Trigonal W3PtS2Se6 from first principles

This crystal was derived from W3ReS2Se6 (P3m1; itself made from WSe2 by substitution) by replacing Re by Mo, then replacing Mo by Pt.

How was it computed?
PBE+D3(BJ): plane-wave DFT (our DFT code), gave the structure

Computing times, on virtual CPUs of a shared Intel Xeon (Granite Rapids) server
Method | k-points | One run
PBE+D3(BJ) (our DFT code) | 12×12×2 | 3.9 min on 1 CPU
r2SCAN+rVV10 (VASP) | 12×12×2 | not given
HSE06+D3(BJ)-ATM (our DFT code) | 7×7×1 | 4.3 min on 2 CPUs
One run is the wall time to compute the 12-atom cell from scratch, at fixed geometry with those k-points, plus any analysis of its bands, orbitals and charges, which differs between methods.

The density of states is a broadened average over interpolated bands, and can be 20% or more from the value at the Fermi level itself. The formation energy's elemental references include the S8 molecule.

Where are the atoms?
data_W3PtS2Se6
_symmetry_space_group_name_H-M 'P3m1'
_symmetry_Int_Tables_number 156
_cell_length_a 3.263
_cell_length_b 3.263
_cell_length_c 25.189
_cell_angle_alpha 90
_cell_angle_beta 90
_cell_angle_gamma 120
loop_
_atom_site_label
_atom_site_fract_x
_atom_site_fract_y
_atom_site_fract_z
S1 0.3333 0.6667 0.1894
S2 0.3333 0.6667 0.6892
Se1 0 0 0.441
Se2 0 0 0.3068
Se3 0.3333 0.6667 0.0613
Se4 0 0 0.9418
Se5 0 0 0.8048
Se6 0.3333 0.6667 0.5611
W1 0.3333 0.6667 0.374
W2 0 0 0.1289
W3 0 0 0.6288
Pt1 0.3333 0.6667 0.873

What does the calculation predict?
Property | PBE+D3(BJ)
Formation energy (eV/atom) | −0.464
Volume per atom (Å³) | 19.35
Bulk modulus (GPa) | 53
Density of states within 0.4 eV of E_F (states/eV per atom) | 0.23
Shear modulus (GPa) | 37

It has no band gap in PBE+D3(BJ), and the states at the Fermi level are mainly Se p and Pt d. The tight-binding model GFN1-xTB disagrees on the volume per atom, giving 17.80 Å³.